Relaxed structures: Cu

Films of Cu with (11-20) faces were cut to different thicknesses. Each has the bulk's composition, and bare surfaces. The in-plane lattice was held at the bulk's, and all atoms relaxed.

The (11-20) surface of Cu (P63/mmc), 3.8 Å film, relaxed in PBE (VASP):
6
Lattice="4.1948 0 0 0 4.4534 0 0 0 15.5593" pbc="T T F"
Cu 3.146 0.721 6.555
Cu 1.049 3.732 6.555
Cu 1.049 1.504 7.78
Cu 3.146 2.95 7.78
Cu 3.146 0.721 9.005
Cu 1.049 3.732 9.005

The (11-20) surface of Cu (P63/mmc), 5.1 Å film, relaxed in PBE (VASP):
8
Lattice="4.1948 0 0 0 4.4534 0 0 0 16.839" pbc="T T F"
Cu 3.146 0.717 6.597
Cu 1.049 3.736 6.597
Cu 1.049 1.494 7.72
Cu 3.146 2.96 7.72
Cu 3.146 0.733 9.119
Cu 1.049 3.72 9.119
Cu 1.049 1.509 10.242
Cu 3.146 2.944 10.242

The (11-20) surface of Cu (P63/mmc), 6.4 Å film, relaxed in PBE (VASP):
10
Lattice="4.1948 0 0 0 4.4534 0 0 0 18.1186" pbc="T T F"
Cu 3.146 0.722 6.579
Cu 1.049 3.731 6.579
Cu 1.049 1.49 7.739
Cu 3.146 2.963 7.739
Cu 3.146 0.766 9.059
Cu 1.049 3.687 9.059
Cu 1.049 1.49 10.38
Cu 3.146 2.963 10.38
Cu 3.146 0.722 11.54
Cu 1.049 3.731 11.54

The (11-20) surface of Cu (P63/mmc), 7.7 Å film, relaxed in PBE (VASP):
12
Lattice="4.1948 0 0 0 4.4534 0 0 0 19.3983" pbc="T T F"
Cu 3.146 0.722 6.573
Cu 1.049 3.731 6.573
Cu 1.049 1.495 7.72
Cu 3.146 2.958 7.72
Cu 3.146 0.763 9.072
Cu 1.049 3.69 9.072
Cu 1.049 1.464 10.326
Cu 3.146 2.99 10.326
Cu 3.146 0.731 11.678
Cu 1.049 3.722 11.678
Cu 1.049 1.504 12.825
Cu 3.146 2.949 12.825
